Relaxed structures: Pb3SSeTe

In Pb3SSeTe, every Pb atom was replaced by Ge or Sn. Each began in the structure of Pb3SSeTe, and the atoms and the lattice relaxed within its symmetry.

Pb3SSeTe (P3m1), relaxed in r2SCAN (VASP):
{"group": "P3m1", "cell": {"a": 4.404, "c": 10.779}, "sites": [["Pb", "1a", 0, 0, 0.0217], ["Pb", "1b", "1/3", "2/3", 0.6519], ["Pb", "1c", "2/3", "1/3", 0.3245], ["S", "1b", "1/3", "2/3", 0.1741], ["Se", "1a", 0, 0, 0.4899], ["Te", "1c", "2/3", "1/3", 0.8379]]}

Pb3SSeTe (P3m1), relaxed in WC (GPAW):
{"group": "P3m1", "cell": {"a": 4.341, "c": 10.634}, "sites": [["Pb", "1a", 0, 0, 0.0222], ["Pb", "1b", "1/3", "2/3", 0.6517], ["Pb", "1c", "2/3", "1/3", 0.324], ["S", "1b", "1/3", "2/3", 0.1741], ["Se", "1a", 0, 0, 0.4898], ["Te", "1c", "2/3", "1/3", 0.8382]]}

Pb3SSeTe (P3m1), relaxed in MS2 (GPAW):
{"group": "P3m1", "cell": {"a": 4.358, "c": 10.677}, "sites": [["Pb", "1a", 0, 0, 0.0205], ["Pb", "1b", "1/3", "2/3", 0.6528], ["Pb", "1c", "2/3", "1/3", 0.3248], ["S", "1b", "1/3", "2/3", 0.1737], ["Se", "1a", 0, 0, 0.4905], ["Te", "1c", "2/3", "1/3", 0.8377]]}

Pb3SSeTe (P3m1), relaxed in LDA (SIESTA):
{"group": "P3m1", "cell": {"a": 4.329, "c": 10.591}, "sites": [["Pb", "1a", 0, 0, 0.0226], ["Pb", "1b", "1/3", "2/3", 0.6527], ["Pb", "1c", "2/3", "1/3", 0.3241], ["S", "1b", "1/3", "2/3", 0.1733], ["Se", "1a", 0, 0, 0.4892], ["Te", "1c", "2/3", "1/3", 0.8381]]}

Ge3SSeTe (P3m1), relaxed in r2SCAN (VASP):
{"group": "P3m1", "cell": {"a": 3.965, "c": 10.616}, "sites": [["Ge", "1a", 0, 0, 0.998], ["Ge", "1b", "1/3", "2/3", 0.6335], ["Ge", "1c", "2/3", "1/3", 0.3071], ["S", "1b", "1/3", "2/3", 0.1988], ["Se", "1a", 0, 0, 0.5107], ["Te", "1c", "2/3", "1/3", 0.8519]]}

Ge3SSeTe (P3m1), relaxed in WC (GPAW):
{"group": "P3m1", "cell": {"a": 3.959, "c": 9.885}, "sites": [["Ge", "1a", 0, 0, 0.0112], ["Ge", "1b", "1/3", "2/3", 0.6405], ["Ge", "1c", "2/3", "1/3", 0.3124], ["S", "1b", "1/3", "2/3", 0.188], ["Se", "1a", 0, 0, 0.5004], ["Te", "1c", "2/3", "1/3", 0.8475]]}

Ge3SSeTe (P3m1), relaxed in MS2 (GPAW):
{"group": "P3m1", "cell": {"a": 3.957, "c": 9.983}, "sites": [["Ge", "1a", 0, 0, 0.0056], ["Ge", "1b", "1/3", "2/3", 0.6407], ["Ge", "1c", "2/3", "1/3", 0.3131], ["S", "1b", "1/3", "2/3", 0.1905], ["Se", "1a", 0, 0, 0.504], ["Te", "1c", "2/3", "1/3", 0.846]]}

Sn3SSeTe (P3m1), relaxed in r2SCAN (VASP):
{"group": "P3m1", "cell": {"a": 4.275, "c": 10.752}, "sites": [["S", "1b", "1/3", "2/3", 0.1897], ["Se", "1a", 0, 0, 0.5018], ["Sn", "1a", 0, 0, 0.0089], ["Sn", "1b", "1/3", "2/3", 0.6405], ["Sn", "1c", "2/3", "1/3", 0.3134], ["Te", "1c", "2/3", "1/3", 0.8457]]}

Sn3SSeTe (P3m1), relaxed in WC (GPAW):
{"group": "P3m1", "cell": {"a": 4.232, "c": 10.323}, "sites": [["S", "1b", "1/3", "2/3", 0.1753], ["Se", "1a", 0, 0, 0.4883], ["Sn", "1a", 0, 0, 0.0232], ["Sn", "1b", "1/3", "2/3", 0.6512], ["Sn", "1c", "2/3", "1/3", 0.3228], ["Te", "1c", "2/3", "1/3", 0.8392]]}

Sn3SSeTe (P3m1), relaxed in MS2 (GPAW):
{"group": "P3m1", "cell": {"a": 4.243, "c": 10.389}, "sites": [["S", "1b", "1/3", "2/3", 0.1802], ["Se", "1a", 0, 0, 0.4935], ["Sn", "1a", 0, 0, 0.0169], ["Sn", "1b", "1/3", "2/3", 0.6483], ["Sn", "1c", "2/3", "1/3", 0.3202], ["Te", "1c", "2/3", "1/3", 0.8409]]}

Sn3SSeTe (P3m1), relaxed in LDA (SIESTA):
{"group": "P3m1", "cell": {"a": 4.231, "c": 10.311}, "sites": [["S", "1b", "1/3", "2/3", 0.1742], ["Se", "1a", 0, 0, 0.4876], ["Sn", "1a", 0, 0, 0.0238], ["Sn", "1b", "1/3", "2/3", 0.6524], ["Sn", "1c", "2/3", "1/3", 0.3229], ["Te", "1c", "2/3", "1/3", 0.8391]]}

Sn3SSeTe (P3m1), held on the lattice of Pb3SSeTe, relaxed in r2SCAN (VASP):
{"group": "P3m1", "cell": {"a": 4.404, "c": 10.774}, "sites": [["S", "1b", "1/3", "2/3", 0.1935], ["Se", "1a", 0, 0, 0.5059], ["Sn", "1a", 0, 0, 0.0056], ["Sn", "1b", "1/3", "2/3", 0.6366], ["Sn", "1c", "2/3", "1/3", 0.3092], ["Te", "1c", "2/3", "1/3", 0.8492]]}

Sn3SSeTe (P3m1), held on the lattice of Pb3SSeTe, relaxed in WC (GPAW):
{"group": "P3m1", "cell": {"a": 4.342, "c": 10.633}, "sites": [["S", "1b", "1/3", "2/3", 0.1872], ["Se", "1a", 0, 0, 0.4997], ["Sn", "1a", 0, 0, 0.0121], ["Sn", "1b", "1/3", "2/3", 0.6413], ["Sn", "1c", "2/3", "1/3", 0.3136], ["Te", "1c", "2/3", "1/3", 0.8461]]}

Sn3SSeTe (P3m1), held on the lattice of Pb3SSeTe, relaxed in MS2 (GPAW):
{"group": "P3m1", "cell": {"a": 4.358, "c": 10.676}, "sites": [["S", "1b", "1/3", "2/3", 0.1898], ["Se", "1a", 0, 0, 0.5034], ["Sn", "1a", 0, 0, 0.0075], ["Sn", "1b", "1/3", "2/3", 0.6407], ["Sn", "1c", "2/3", "1/3", 0.3126], ["Te", "1c", "2/3", "1/3", 0.846]]}
